Crystal record: OsRuP4 (P2/m)

This crystal was derived from OsRuAs4 (P2/m) by replacing As by P.

How was it computed?
Structure relaxed by r2SCAN in the program VASP. Also run on that structure: G0W0@HSE06 (VASP).

Computing times, on virtual CPUs of a shared Intel Xeon server
Method | k-points | One run
r2SCAN (VASP) | 5×9×5 | not given
GLLB-SC (GPAW) | 5×9×5 | 65 s on 2 CPUs
OFR2 (VASP) | 5×9×5 | not given
r2SCANh (VASP) | 3×5×3 | not given
HSE06 (VASP) | 3×5×3 | not given
G0W0@HSE06 (VASP) | 2×4×2 | not given
evGW@r2SCAN (VASP) | 2×4×2 | not given
PBEsol+DMFT (w2dynamics) | 12×8×6 | not given
One run is the wall time to compute the 6-atom cell from scratch, at fixed geometry with those k-points, plus any analysis of its bands, orbitals and charges, which differs between methods. DMFT's k-points and times are for primitive cells, which can have fewer atoms, and one run covers its bands and all the iterations of its loop.

The G0W0@HSE06 gap is rough, as its basis and k-mesh aren't fully converged. Spin-orbit coupling is left out of the properties listed below, though the crystal holds Os. The formation energy's elemental references include orthorhombic P. For the thermal conductivity, force constants were fitted to randomly displaced supercells, with k-meshes of their own, for the phonons' Boltzmann equation with three-phonon, four-phonon and isotope scattering. The crystal is perfect, ordered and at its 0 K volume, and conduction and scattering by electrons are left out. With r2SCAN or PBEsol, half of about 90 measured crystals came within a fifth and nine in ten within a factor of 2, not counting the softest and most anharmonic, for which no value is given. Where no program gave Born charges under r2SCAN, PBEsol's were used, which in eleven tests changed a value by up to 4%. A random alloy can conduct several times less than an ordered one, and tens of times less if its masses differ widely. A learned potential lacks long-range dipole forces, and is typically 10 to 25% from DFT.

What does the calculation predict?
Property | r2SCAN | G0W0@HSE06
Band gap (eV) | 0.75 | 1.31
Formation energy (eV/atom) | −0.648 | n/a
Volume per atom (Å³) | 14.68 | n/a
Mean lattice thermal conductivity at 300 K (W/(m K)) | 35.1 | n/a

In r2SCAN the gap is indirect; the valence edge is mainly P p and Os d; the conduction edge is mainly Ru d, Os d and P p. evGW@r2SCAN tends to overestimate gaps. The self-consistent evGW@r2SCAN in the program VASP gives a band gap of 1.06 eV. The machine-learned potential PET-MAD-S 1.6 disagrees on the mean lattice thermal conductivity at 300 K, giving 24.1 W/(m K). Dynamical mean-field theory (PBEsol+DMFT in w2dynamics; U = 4.7 eV and J = 0.62 eV on Ru d; a static U of 2 eV on P p) describes the paramagnet at 600 K. Such results depend on U and J, and a gap is typically 0.6 eV off. The paramagnet is an insulator, whose states are 28% Ru d just below the gap and 40% just above. It has a gap of about 0.7 eV and no large unscreened d moment.

What is known of its stability?
At 0 K, r2SCAN finds no imaginary vibration at the zone centre.

Where are the atoms?
The crystal is monoclinic (P2/m). Its primitive cell in POSCAR format:
OsRuP4
1.0
5.1036 0 -0.0002
0 2.9229 0
-0.0053 0 5.9052
P Ru Os
4 1 1
Direct
0.1622 0 0.627
0.8378 0 0.373
0.337 0.5 0.126
0.663 0.5 0.874
0 0 0
0.5 0.5 0.5